Computed properties of RbNa2Sc3Te6 (Cm)

RbNa2Sc3Te6 was modelled from KScSe2 (R3m) by replacing 66.7% of the K by Na in an ordered pattern, then replacing K by Rb, then replacing Se by Te.

Method
The geometry is from HSE06 (our DFT code, 420 eV cutoff) under symmetry constraints. Values from r2SCAN (our DFT code) and the machine-learned potential PET-OMAD-S follow a separate relaxation.

Computing times, on virtual CPUs of a shared AMD EPYC server
Method | k-points | One run
HSE06 (our DFT code) | 3×3×2 | 89 s on 2 CPUs
r2SCAN (our DFT code) | 5×5×4 | 2.8 min on 1 CPU
LAK (VASP) | 5×5×4 | not given
HSE12 (our DFT code) | 3×3×2 | 95 s on 2 CPUs
PET-OMAD-S | n/a | under 1 s on 1 CPU
One run is the wall time to compute the 12-atom cell from scratch, at fixed geometry with those k-points, plus any analysis of its bands, orbitals and charges, which differs between methods. Semilocal runs correct the energies, forces and stresses of HSE06 (our DFT code) and HSE12 (our DFT code) for a coarse k-mesh, and a single run's time leaves them out.

Spin-orbit coupling is left out of the properties listed below, though the crystal holds Te. The HSE06 k-mesh is coarse, which can put its gap about 0.05 eV off.

Properties
Property | HSE06 | r2SCAN | PET-OMAD-S
Band gap (eV) | 1.56 | 1.11 | n/a
Formation energy (eV/atom) | −1.385 | −1.405 | −1.174
Volume per atom (Å³) | 31.29 | 31.44 | 30.18
Bulk modulus (GPa) | n/a | n/a | 32
Harmonic-mean hole mass (m_e) | n/a | 0.34 | n/a
Shear modulus (GPa) | n/a | n/a | 16

In HSE06 the gap is indirect. LDA in the program VASP disagrees on the band gap, giving 0.50 eV. PBEsol in our DFT code disagrees on the band gap, giving 0.64 eV. rMS-RPBEl in the program VASP has no result, as its relaxation didn't settle in 14 steps.

Stability
At 0 K, HSE06 finds no imaginary vibration at the zone centre.

Structure
The crystal is monoclinic, Cm (No. 8), with a = 7.356 Å, b = 12.740 Å, c = 8.383 Å, β = 107.1°. Its sites are Na 4b (0.167, 0.1672, 0.004); Rb 2a (0.666, 0, 0.999); Sc 4b (0.337, 0.1657, 0.507), 2a (0.832, 0, 0.503); Te 4b (0.243, 0.3300, 0.709), 2a (0.225, 0, 0.709), 4b (0.437, 0.3296, 0.300), 2a (0.426, 0, 0.301).